Relaxed structures: Zr2N

Films of Zr2N with (001) faces were cut to different thicknesses. Each has the bulk's composition, and bare surfaces. The in-plane lattice was held at the bulk's, and all atoms relaxed.

Zr2N (P42/mnm), relaxed in rev-vdW-DF2 (CP2K):
{"group": "P4_2/mnm", "cell": {"a": 5.426, "c": 3.308}, "sites": [["N", "2a", 0, 0, 0], ["Zr", "4f", 0.2043, 0.7957, 0.5]]}

The (001) surface of Zr2N (P42/mnm), 4.9 Å film, relaxed in r2SCAN (VASP):
9
Lattice="5.4158 0 0 0 5.4158 0 0 0 16.2758" pbc="T T F"
N 0 0 6.556
Zr 1.462 1.462 6.63
Zr 3.954 3.954 6.63
Zr 4.297 1.119 8.138
N 2.708 2.708 8.138
Zr 1.119 4.297 8.138
Zr 1.462 1.462 9.646
Zr 3.954 3.954 9.646
N 0 0 9.72

The (001) surface of Zr2N (P42/mnm), 4.9 Å film, relaxed in rev-vdW-DF2 (CP2K):
9
Lattice="5.4261 0 0 0 5.4261 0 0 0 16.2758" pbc="T T F"
N 0 0 6.55
Zr 1.47 1.47 6.623
Zr 3.957 3.957 6.623
Zr 4.299 1.127 8.138
N 2.713 2.713 8.138
Zr 1.127 4.299 8.138
N 0 0 9.726
Zr 1.47 1.47 9.652
Zr 3.957 3.957 9.652

The (001) surface of Zr2N (P42/mnm), 6.6 Å film, relaxed in r2SCAN (VASP):
12
Lattice="5.4158 0 0 0 5.4158 0 0 0 17.9137" pbc="T T F"
N 0 0 6.611
Zr 1.444 1.444 6.587
Zr 3.972 3.972 6.587
N 2.708 2.708 7.96
Zr 4.285 1.131 8.183
Zr 1.131 4.285 8.183
Zr 1.577 1.577 9.731
Zr 3.839 3.839 9.731
N 0 0 9.954
Zr 4.152 1.264 11.327
N 2.708 2.708 11.303
Zr 1.264 4.152 11.327

The (001) surface of Zr2N (P42/mnm), 6.6 Å film, relaxed in rev-vdW-DF2 (CP2K):
12
Lattice="5.4261 0 0 0 5.4261 0 0 0 17.9137" pbc="T T F"
N 0 0 6.576
Zr 1.452 1.452 6.578
Zr 3.974 3.974 6.578
N 2.713 2.713 7.972
Zr 4.297 1.129 8.187
Zr 1.129 4.297 8.187
Zr 1.584 1.584 9.727
Zr 3.842 3.842 9.727
N 0 0 9.941
Zr 4.165 1.261 11.336
N 2.713 2.713 11.338
Zr 1.261 4.165 11.336

The (001) surface of Zr2N (P42/mnm), 8.2 Å film, relaxed in r2SCAN (VASP):
15
Lattice="5.4158 0 0 0 5.4158 0 0 0 19.5516" pbc="T T F"
N 0 0 6.595
Zr 1.464 1.464 6.58
Zr 3.952 3.952 6.58
N 2.708 2.708 7.978
Zr 4.295 1.121 8.154
Zr 1.121 4.295 8.154
N 0 0 9.776
Zr 1.592 1.592 9.776
Zr 3.824 3.824 9.776
Zr 4.295 1.121 11.398
Zr 1.121 4.295 11.398
N 2.708 2.708 11.574
N 0 0 12.957
Zr 1.464 1.464 12.971
Zr 3.952 3.952 12.971

The (001) surface of Zr2N (P42/mnm), 8.2 Å film, relaxed in rev-vdW-DF2 (CP2K):
15
Lattice="5.4261 0 0 0 5.4261 0 0 0 19.5516" pbc="T T F"
N 0 0 6.571
Zr 1.471 1.471 6.576
Zr 3.955 3.955 6.576
N 2.713 2.713 7.998
Zr 4.302 1.124 8.148
Zr 1.124 4.302 8.148
N 0 0 9.776
Zr 1.592 1.592 9.776
Zr 3.834 3.834 9.776
Zr 4.302 1.124 11.404
Zr 1.124 4.302 11.404
N 2.713 2.713 11.554
N 0 0 12.981
Zr 1.471 1.471 12.976
Zr 3.955 3.955 12.976
